Relaxed structures: Fe5Al2Si

In Fe5Al2Si, one Al atom in 8 was replaced by Zn, Ga or Ge. All runs used one cell of 32 atoms, in which the atoms and the lattice relaxed.

Zn substituting for Al in Fe5Al2Si (Fmmm), 1 in 8, spin-polarized, relaxed in PBEsol:
32
Lattice="1.9609 -1.9609 5.6284 7.8444 0.0005 0 0.0005 7.8444 0" pbc="T T T"
Fe 3.923 0.001 0.002
Fe 7.844 0.001 0.006
Si 5.883 1.962 0.002
Fe 3.923 3.922 0.003
Fe 7.844 3.922 0.002
Fe 1.971 0.001 1.308
Fe 5.873 -0.001 1.312
Fe 3.921 1.962 1.327
Fe 7.846 1.972 1.312
Fe 1.962 3.921 1.322
Fe 5.882 3.924 1.327
Fe 3.924 5.883 1.322
Fe 7.844 5.874 1.308
Al 3.922 0 2.813
Zn 7.844 0.001 2.789
Al 1.954 1.954 2.821
Al 5.891 1.954 2.82
Al 3.922 3.923 2.81
Al 7.845 3.923 2.813
Al 1.954 5.891 2.818
Al 5.891 5.891 2.821
Fe 1.966 -0.002 4.316
Fe 5.878 0 4.323
Fe 3.922 1.964 4.308
Fe 7.844 1.967 4.323
Fe 1.964 3.924 4.301
Fe 5.881 3.923 4.308
Fe 3.921 5.881 4.301
Fe 7.847 5.878 4.316
Si 3.923 0 5.623
Si 3.922 3.923 5.625
Si 7.845 3.922 5.623

Ga substituting for Al in Fe5Al2Si (Fmmm), 1 in 8, spin-polarized, relaxed in PBEsol:
32
Lattice="1.9643 -1.9643 5.618 7.8554 -0.0022 -0.0001 -0.0022 7.8554 0.0001" pbc="T T T"
Fe 3.929 0 0.002
Si 5.892 1.961 0.02
Fe 3.927 3.926 0.001
Fe 7.853 3.924 0.002
Si 1.961 5.892 0.001
Fe 1.967 0.001 1.315
Fe 5.889 -0.005 1.319
Fe 3.924 1.963 1.319
Fe 7.858 1.964 1.319
Fe 1.963 3.926 1.316
Fe 5.89 3.929 1.319
Fe 3.928 5.89 1.316
Fe 7.852 5.887 1.315
Al 3.927 -0.001 2.808
Ga 7.856 -0.003 2.785
Al 1.969 1.969 2.815
Al 5.885 1.968 2.815
Al 3.926 3.927 2.805
Al 7.855 3.926 2.808
Al 1.968 5.885 2.812
Al 5.884 5.884 2.815
Fe 1.958 0 4.299
Fe 5.897 -0.001 4.303
Fe 3.927 1.964 4.303
Fe 7.855 1.956 4.303
Fe 1.964 3.926 4.299
Fe 5.889 3.926 4.303
Fe 3.927 5.889 4.299
Fe 7.853 5.895 4.299
Si 3.926 -0.002 5.612
Si 7.855 3.927 5.612
Fe 1.961 5.892 5.61

Ga substituting for Al in Fe5Al2Si (Fmmm), 1 in 8, spin-polarized, relaxed in r2SCAN (doubtful):
32
Lattice="2.0186 -2.0186 5.711 8.0538 -0.0222 -0.0006 -0.0222 8.0538 0.0006" pbc="T T T"
Fe 3.963 0.054 0
Si 6.051 1.98 0.044
Fe 3.956 4.076 0.004
Fe 7.978 4.068 0
Fe 2.006 -0.023 1.341
Fe 6.029 -0.043 1.345
Fe 4.034 2.01 1.349
Fe 8.075 2.003 1.345
Fe 1.992 4.001 1.342
Fe 6.022 3.998 1.349
Fe 4.03 6.039 1.342
Fe 8.055 6.026 1.341
Ga 8.063 -0.032 2.825
Al 2.022 6.01 2.849
Al 4.04 -0.024 2.861
Al 2.032 2.006 2.856
Al 6.037 1.995 2.856
Al 4.029 4.002 2.857
Al 8.055 3.992 2.861
Al 6.026 6 2.856
Fe 2.017 0 4.363
Fe 6.075 -0.006 4.365
Fe 4.012 1.983 4.372
Fe 8.038 1.956 4.365
Fe 2.021 4.029 4.368
Fe 6.048 4.019 4.372
Fe 4.003 6.011 4.368
Fe 8.031 6.014 4.363
Fe 10.009 -1.977 5.701
Si 4.045 -0.023 5.703
Si 4.031 4 5.708
Si 8.055 3.987 5.703

Ge substituting for Al in Fe5Al2Si (Fmmm), 1 in 8, spin-polarized, relaxed in PBEsol:
32
Lattice="1.9659 -1.9659 5.6101 7.8591 -0.0044 0 -0.0044 7.8591 0" pbc="T T T"
Fe 3.932 0 0.005
Si 5.894 1.961 0.045
Fe 7.855 3.923 0.005
Si 1.961 5.894 0.005
Fe 1.95 0.001 1.327
Fe 5.909 -0.008 1.331
Fe 7.863 1.945 1.331
Fe 3.923 1.961 1.316
Fe 1.962 3.926 1.312
Fe 5.894 3.931 1.316
Fe 3.929 5.893 1.312
Fe 7.854 5.905 1.327
Al 3.929 -0.003 2.802
Ge 7.86 -0.005 2.779
Al 1.983 1.983 2.813
Al 5.874 1.981 2.814
Al 3.927 3.928 2.799
Al 7.857 3.926 2.802
Al 1.981 5.874 2.807
Al 5.872 5.872 2.813
Fe 1.937 0.001 4.28
Fe 5.922 -0.004 4.278
Fe 7.858 1.933 4.278
Fe 3.928 1.963 4.297
Fe 1.963 3.926 4.299
Fe 5.891 3.927 4.297
Fe 3.929 5.891 4.299
Fe 7.853 5.917 4.28
Si 3.929 -0.003 5.601
Fe 5.895 1.959 5.607
Si 7.858 3.926 5.601
Fe 1.959 5.895 5.583

Ge substituting for Al in Fe5Al2Si (Fmmm), 1 in 8, spin-polarized, relaxed in r2SCAN (doubtful):
32
Lattice="2.0129 -2.0129 5.6892 8.0557 -0.0046 -0.0031 -0.0046 8.0557 0.0031" pbc="T T T"
Fe 3.967 0.066 0.002
Fe 3.97 4.081 0.004
Fe 7.985 4.084 0.002
Si 2.023 6.028 0.004
Si 6.059 1.992 0.077
Fe 1.995 -0.017 1.35
Fe 4.032 2.019 1.342
Fe 2.001 4.008 1.331
Fe 6.032 4.019 1.342
Fe 4.043 6.05 1.331
Fe 8.068 6.056 1.35
Fe 6.043 -0.03 1.351
Fe 8.081 2.009 1.351
Al 4.04 -0.013 2.849
Ge 8.063 -0.012 2.796
Al 2.048 2.024 2.843
Al 6.026 2.025 2.843
Al 4.037 4.014 2.847
Al 8.064 4.011 2.849
Al 2.051 6 2.836
Al 6.027 6.003 2.843
Fe 1.993 0.003 4.331
Fe 6.096 0.008 4.334
Fe 8.043 1.955 4.334
Fe 8.048 6.058 4.331
Fe 4.018 1.993 4.362
Fe 2.025 4.03 4.354
Fe 6.059 4.033 4.362
Fe 4.021 6.026 4.354
Fe 10.007 -1.956 5.663
Si 4.037 -0.017 5.682
Si 8.068 4.014 5.682
